Relaxed structures: Sr3Ca4Zn

One point defect at a time was put into Sr3Ca4Zn: Ca-on-Sr antisite (site 1 of 2); Ca-on-Sr antisite (site 2 of 2); C interstitial. The perfect cell has 32 atoms. Its lattice was held, and the atoms relaxed.

Sr3Ca4Zn (P4/mmm), relaxed in r2SCAN+D3(BJ)-ATM:
{"group": "P4/mmm", "cell": {"a": 3.91, "c": 21.81}, "sites": [["Ca", "2h", 0.5, 0.5, 0.1395], ["Ca", "2h", 0.5, 0.5, 0.4218], ["Sr", "1a", 0, 0, 0], ["Sr", "2g", 0, 0, 0.2803], ["Zn", "1b", 0, 0, 0.5]]}

A neutral Ca-on-Sr antisite (site 1 of 2) in Sr3Ca4Zn (P4/mmm), 32-atom cell, relaxed in r2SCAN:
{"group": "I4/mmm", "cell": {"a": 7.874, "c": 43.96}, "sites": [["Ca", "2a", 0, 0, 0], ["Ca", "16m", 0.2473, 0.2473, 0.0686], ["Ca", "16m", 0.2494, 0.2494, 0.2892], ["Sr", "2b", 0, 0, 0.5], ["Sr", "4c", 0, 0.5, 0], ["Sr", "4e", 0, 0, 0.14], ["Sr", "4e", 0, 0, 0.3611], ["Sr", "8g", 0, 0.5, 0.1393], ["Zn", "4d", 0, 0.5, 0.25], ["Zn", "4e", 0, 0, 0.2494]]}

A neutral Ca-on-Sr antisite (site 1 of 2) in Sr3Ca4Zn (P4/mmm), 32-atom cell, relaxed in PBEsol:
{"group": "I4/mmm", "cell": {"a": 7.775, "c": 42.178}, "sites": [["Ca", "2a", 0, 0, 0], ["Ca", "16m", 0.2476, 0.2476, 0.0684], ["Ca", "16m", 0.2494, 0.2494, 0.2899], ["Sr", "2b", 0, 0, 0.5], ["Sr", "4c", 0, 0.5, 0], ["Sr", "4e", 0, 0, 0.1396], ["Sr", "4e", 0, 0, 0.3614], ["Sr", "8g", 0, 0.5, 0.139], ["Zn", "4d", 0, 0.5, 0.25], ["Zn", "4e", 0, 0, 0.2495]]}

A neutral Ca-on-Sr antisite (site 1 of 2) in Sr3Ca4Zn (P4/mmm), 32-atom cell, relaxed in r2SCAN+D3(BJ)-ATM:
{"group": "I4/mmm", "cell": {"a": 7.82, "c": 43.619}, "sites": [["Ca", "2a", 0, 0, 0], ["Ca", "16m", 0.2473, 0.2473, 0.0686], ["Ca", "16m", 0.2493, 0.2493, 0.2893], ["Sr", "2b", 0, 0, 0.5], ["Sr", "4c", 0, 0.5, 0], ["Sr", "4e", 0, 0, 0.1401], ["Sr", "4e", 0, 0, 0.3611], ["Sr", "8g", 0, 0.5, 0.1394], ["Zn", "4d", 0, 0.5, 0.25], ["Zn", "4e", 0, 0, 0.2494]]}

A neutral Ca-on-Sr antisite (site 2 of 2) in Sr3Ca4Zn (P4/mmm), 32-atom cell, relaxed in r2SCAN:
{"group": "I4mm", "cell": {"a": 7.874, "c": 43.96}, "sites": [["Ca", "2a", 0, 0, 0.1402], ["Ca", "8c", 0.2475, 0.2475, 0.0711], ["Ca", "8c", 0.2477, 0.2477, 0.21], ["Ca", "8c", 0.2496, 0.2496, 0.4307], ["Ca", "8c", 0.2498, 0.2498, 0.7883], ["Sr", "2a", 0, 0, 0.0004], ["Sr", "2a", 0, 0, 0.3597], ["Sr", "2a", 0, 0, 0.5013], ["Sr", "2a", 0, 0, 0.6403], ["Sr", "2a", 0, 0, 0.86], ["Sr", "4b", 0, 0.5, 0.001], ["Sr", "4b", 0, 0.5, 0.1401], ["Sr", "4b", 0, 0.5, 0.3597], ["Zn", "2a", 0, 0, 0.2498], ["Zn", "2a", 0, 0, 0.7486], ["Zn", "4b", 0, 0.5, 0.249]]}

A neutral Ca-on-Sr antisite (site 2 of 2) in Sr3Ca4Zn (P4/mmm), 32-atom cell, relaxed in PBEsol:
{"group": "I4mm", "cell": {"a": 7.775, "c": 42.178}, "sites": [["Ca", "2a", 0, 0, 0.1398], ["Ca", "8c", 0.2476, 0.2476, 0.2094], ["Ca", "8c", 0.2477, 0.2477, 0.0708], ["Ca", "8c", 0.2496, 0.2496, 0.4308], ["Ca", "8c", 0.2498, 0.2498, 0.7891], ["Sr", "2a", 0, 0, 0.0004], ["Sr", "2a", 0, 0, 0.3601], ["Sr", "2a", 0, 0, 0.5012], ["Sr", "2a", 0, 0, 0.6401], ["Sr", "2a", 0, 0, 0.8602], ["Sr", "4b", 0, 0.5, 0.0009], ["Sr", "4b", 0, 0.5, 0.1398], ["Sr", "4b", 0, 0.5, 0.36], ["Zn", "2a", 0, 0, 0.2497], ["Zn", "2a", 0, 0, 0.7487], ["Zn", "4b", 0, 0.5, 0.2491]]}

A neutral Ca-on-Sr antisite (site 2 of 2) in Sr3Ca4Zn (P4/mmm), 32-atom cell, relaxed in r2SCAN+D3(BJ)-ATM:
{"group": "I4mm", "cell": {"a": 7.82, "c": 43.619}, "sites": [["Ca", "2a", 0, 0, 0.1403], ["Ca", "8c", 0.2475, 0.2475, 0.0711], ["Ca", "8c", 0.2476, 0.2476, 0.2099], ["Ca", "8c", 0.2496, 0.2496, 0.4306], ["Ca", "8c", 0.2498, 0.2498, 0.7884], ["Sr", "2a", 0, 0, 0.0004], ["Sr", "2a", 0, 0, 0.3596], ["Sr", "2a", 0, 0, 0.5013], ["Sr", "2a", 0, 0, 0.6404], ["Sr", "2a", 0, 0, 0.8599], ["Sr", "4b", 0, 0.5, 0.001], ["Sr", "4b", 0, 0.5, 0.1402], ["Sr", "4b", 0, 0.5, 0.3596], ["Zn", "2a", 0, 0, 0.2498], ["Zn", "2a", 0, 0, 0.7486], ["Zn", "4b", 0, 0.5, 0.249]]}

A neutral C interstitial in Sr3Ca4Zn (P4/mmm), 32-atom cell, relaxed in r2SCAN:
{"group": "I4mm", "cell": {"a": 7.874, "c": 43.96}, "sites": [["C", "2a", 0, 0, 0.4279], ["Ca", "8c", 0.2267, 0.2267, 0.4279], ["Ca", "8c", 0.2493, 0.2493, 0.2874], ["Ca", "8c", 0.2494, 0.2494, 0.5671], ["Ca", "8c", 0.2497, 0.2497, 0.2091], ["Sr", "2a", 0, 0, 0.1378], ["Sr", "2a", 0, 0, 0.3646], ["Sr", "2a", 0, 0, 0.4913], ["Sr", "2a", 0, 0, 0.6381], ["Sr", "2a", 0, 0, 0.8605], ["Sr", "2a", 0, 0, 0.9951], ["Sr", "4b", 0, 0.5, 0.1376], ["Sr", "4b", 0, 0.5, 0.3556], ["Sr", "4b", 0, 0.5, 0.4996], ["Zn", "2a", 0, 0, 0.2473], ["Zn", "2a", 0, 0, 0.7481], ["Zn", "4b", 0, 0.5, 0.2491]]}

A neutral C interstitial in Sr3Ca4Zn (P4/mmm), 32-atom cell, relaxed in PBEsol:
{"group": "I4mm", "cell": {"a": 7.775, "c": 42.178}, "sites": [["C", "2a", 0, 0, 0.428], ["Ca", "8c", 0.2274, 0.2274, 0.4281], ["Ca", "8c", 0.2496, 0.2496, 0.2879], ["Ca", "8c", 0.2497, 0.2497, 0.2083], ["Ca", "8c", 0.2497, 0.2497, 0.5671], ["Sr", "2a", 0, 0, 0.1374], ["Sr", "2a", 0, 0, 0.3633], ["Sr", "2a", 0, 0, 0.4929], ["Sr", "2a", 0, 0, 0.6377], ["Sr", "2a", 0, 0, 0.8601], ["Sr", "2a", 0, 0, 0.9958], ["Sr", "4b", 0, 0.5, 0.1374], ["Sr", "4b", 0, 0.5, 0.3563], ["Sr", "4b", 0, 0.5, 0.4995], ["Zn", "2a", 0, 0, 0.2477], ["Zn", "2a", 0, 0, 0.7479], ["Zn", "4b", 0, 0.5, 0.2487]]}

A neutral C interstitial in Sr3Ca4Zn (P4/mmm), 32-atom cell, relaxed in r2SCAN+D3(BJ)-ATM:
{"group": "I4mm", "cell": {"a": 7.82, "c": 43.619}, "sites": [["C", "2a", 0, 0, 0.4278], ["Ca", "8c", 0.2279, 0.2279, 0.4278], ["Ca", "8c", 0.2492, 0.2492, 0.2875], ["Ca", "8c", 0.2493, 0.2493, 0.5671], ["Ca", "8c", 0.2498, 0.2498, 0.2091], ["Sr", "2a", 0, 0, 0.1379], ["Sr", "2a", 0, 0, 0.3642], ["Sr", "2a", 0, 0, 0.4915], ["Sr", "2a", 0, 0, 0.6382], ["Sr", "2a", 0, 0, 0.8603], ["Sr", "2a", 0, 0, 0.9951], ["Sr", "4b", 0, 0.5, 0.1377], ["Sr", "4b", 0, 0.5, 0.3556], ["Sr", "4b", 0, 0.5, 0.4994], ["Zn", "2a", 0, 0, 0.2474], ["Zn", "2a", 0, 0, 0.7482], ["Zn", "4b", 0, 0.5, 0.2491]]}
